Relaxed structures: Zn2SSe

One point defect at a time was put into Zn2SSe: S-on-Se antisite; Zn vacancy. The perfect cell has 32 atoms. Its lattice was held, and the atoms relaxed.

A neutral S-on-Se antisite in Zn2SSe (P-4m2), 32-atom cell, relaxed in PBEsol (VASP):
{"group": "I-42m", "cell": {"a": 10.998, "c": 10.995}, "sites": [["S", "2a", 0, 0, 0], ["S", "16j", 0.0001, 0.2486, 0.2485], ["Se", "2b", 0, 0, 0.5], ["Se", "4c", 0, 0.5, 0], ["Se", "8i", 0.2488, 0.2488, 0.0002], ["Zn", "8i", 0.1205, 0.1205, 0.1268], ["Zn", "8i", 0.1256, 0.1256, 0.6318], ["Zn", "16j", 0.1249, 0.3742, 0.3675]]}
